Relaxed structures: HfZrTaNbSn2

The Ta and Nb atoms of HfZrTaNbSn2 were arranged in different patterns on the sites that they share. All patterns used one cell of 12 atoms with 4 of these sites, and the atoms and the lattice relaxed.

HfZrTaNbSn2 (C2), relaxed in r2SCAN+SOC:
{"group": "C2", "cell": {"a": 5.731, "b": 15.339, "c": 4.019, "beta": 134.47}, "sites": [["Hf", "2a", 0, 0.0018, 0], ["Nb", "2b", 0, 0.1704, 0.5], ["Sn", "2a", 0, 0.5326, 0], ["Sn", "2a", 0, 0.8092, 0], ["Ta", "2b", 0, 0.6703, 0.5], ["Zr", "2a", 0, 0.3415, 0]]}

HfZrTaNbSn2 (Ama2), relaxed in PBEsol:
{"group": "Ama2", "cell": {"a": 5.688, "b": 5.681, "c": 15.23}, "sites": [["Hf", "4b", 0.25, 0.2491, 0.7513], ["Nb", "4a", 0, 0, 0.4204], ["Sn", "4b", 0.25, 0.2492, 0.2826], ["Sn", "4b", 0.25, 0.25, 0.5592], ["Ta", "4a", 0, 0, 0.9203], ["Zr", "4b", 0.25, 0.25, 0.0918]]}

HfZrTaNbSn2 (Ama2), relaxed in r2SCAN+SOC:
{"group": "Ama2", "cell": {"a": 5.738, "b": 5.732, "c": 15.332}, "sites": [["Hf", "4b", 0.25, 0.2494, 0.7481], ["Nb", "4a", 0, 0, 0.0796], ["Sn", "4b", 0.25, 0.2499, 0.2174], ["Sn", "4b", 0.25, 0.2507, 0.9409], ["Ta", "4a", 0, 0, 0.5798], ["Zr", "4b", 0.25, 0.2504, 0.4086]]}

HfZrTaNbSn2 (Aem2), relaxed in PBEsol:
{"group": "Aem2", "cell": {"a": 5.689, "b": 5.681, "c": 15.228}, "sites": [["Hf", "4c", 0.2486, 0.25, 0.7514], ["Nb", "4b", 0.5, 0, 0.4204], ["Sn", "4c", 0.2507, 0.25, 0.5592], ["Sn", "4c", 0.2511, 0.25, 0.2826], ["Ta", "4a", 0, 0, 0.4203], ["Zr", "4c", 0.249, 0.25, 0.0917]]}

HfZrTaNbSn2 (Aem2), relaxed in r2SCAN+SOC:
{"group": "Aem2", "cell": {"a": 5.738, "b": 5.732, "c": 15.333}, "sites": [["Hf", "4c", 0.2494, 0.25, 0.7518], ["Nb", "4b", 0.5, 0, 0.4204], ["Sn", "4c", 0.2496, 0.25, 0.5591], ["Sn", "4c", 0.25, 0.25, 0.2827], ["Ta", "4a", 0, 0, 0.4202], ["Zr", "4c", 0.2499, 0.25, 0.0914]]}
